Relaxed structures: GeSi2N4

One point defect at a time was put into GeSi2N4: Ge vacancy; N interstitial. The perfect cell has 28 atoms. Its lattice was held, and the atoms relaxed.

A neutral N interstitial in GeSi2N4 (Imma), 28-atom cell, spin-polarized, relaxed in PBE (VASP):
29
Lattice="-5.6225 0 0 0 -5.6419 0 0 0 7.9663" pbc="T T T"
Ge -2.805 -0.074 0.033
N -4.221 -4.309 0.119
N -1.446 -4.304 0.131
Si -0.025 -1.82 0.672
N -0.521 -0.758 1.79
N -2.87 -5.505 2.017
Si -4.211 -4.222 2.046
N -0.001 -3.026 1.971
N -2.834 -2.878 1.994
Si -1.497 -4.138 2.11
N -0.05 -5.307 2.264
Si -2.772 -1.365 2.995
N -4.262 -4.175 3.943
N -1.444 -4.151 3.983
Ge -5.618 -2.744 3.967
N -4.258 -1.361 4.066
N -1.384 -1.375 4.12
Ge -0.035 -5.519 4.173
Si -2.857 -4.234 4.995
Si -1.469 -1.479 5.942
N -2.866 -2.775 5.956
N -0.019 -2.771 5.983
Si -4.216 -1.448 5.953
N -2.844 -0.111 5.99
N -0.024 -0.134 6.042
Si -0.023 -4.289 7.018
N -1.513 -1.559 7.739
N -4.169 -1.508 7.812
Ge -2.846 -2.926 7.906
